Orthorhombic PtPd2Cu from first principles

The starting structure is a calculated one from the Alexandria database (agm003612141).

How was it computed?
We optimised the atoms and lattice with plane-wave r2SCAN in our DFT code, keeping the symmetry. We then ran the hybrid HSE06 (our DFT code) on the result. For comparison we relaxed it with PBEsol (our DFT code) and the machine-learned potential PET-OMAD-S.

Computing times, on virtual CPUs of a shared AMD EPYC server
Method | k-points | One run
r2SCAN (our DFT code) | 7×7×9 | 80 s on 1 CPU
r2SCAN (VASP) | 7×7×9 | not given
PBEsol (our DFT code) | 7×7×9 | 57 s on 1 CPU
r2SCAN-L (VASP) | 7×7×9 | not given
r2SCAN+D3(BJ) (our DFT code) | 7×7×9 | 66 s on 1 CPU
HSE06 (our DFT code) | 7×7×9 | 64 s on 8 CPUs
PET-OMAD-S | n/a | under 1 s on 1 CPU
One run is the wall time to compute the 8-atom cell from scratch, at fixed geometry with those k-points, plus any analysis of its bands, orbitals and charges, which differs between methods.

HSE06 tends to make a metal's bands too wide and its moments too large, so a GGA is often nearer to measurement. The density of states is a broadened average over interpolated bands, and can be 20% or more from the value at the Fermi level itself.

Where are the atoms?
The crystal is orthorhombic (Cmcm). Its primitive cell in POSCAR format:
PtPd2Cu
1.0
3.8186 -3.8793 0
3.8186 3.8793 0
0 0 3.8509
Cu Pd Pt
2 4 2
Direct
0.1291 0.8709 0.75
0.8709 0.1291 0.25
0.1182 0.3656 0.75
0.8818 0.6344 0.25
0.3656 0.1182 0.25
0.6344 0.8818 0.75
0.6254 0.3746 0.75
0.3746 0.6254 0.25

What does the calculation predict?
Property | Method and value
Formation energy (eV/atom) | r2SCAN gives −0.062, PBEsol gives −0.051, PET-OMAD-S gives −0.060
Volume per atom (Å³) | r2SCAN gives 14.26, PBEsol gives 13.97, PET-OMAD-S gives 13.96
Bulk modulus (GPa) | PBEsol gives 214, PET-OMAD-S gives 197
Density of states at E_F (states/eV per atom) | r2SCAN gives 1.45, HSE06 gives 1.00, PBEsol gives 1.50
Shear modulus (GPa) | PBEsol gives 61, PET-OMAD-S gives 52
Debye temperature from elasticity (K) | PBEsol gives 290, PET-OMAD-S gives 268
Highest phonon at Γ (cm⁻¹) | PBEsol gives 229, PET-OMAD-S gives 224

It has no band gap in r2SCAN, and the states at the Fermi level are mainly Pd d and Pt d. It has none in HSE06 either.

What is known of its stability?
At 0 K, PBEsol finds no imaginary vibration at the zone centre.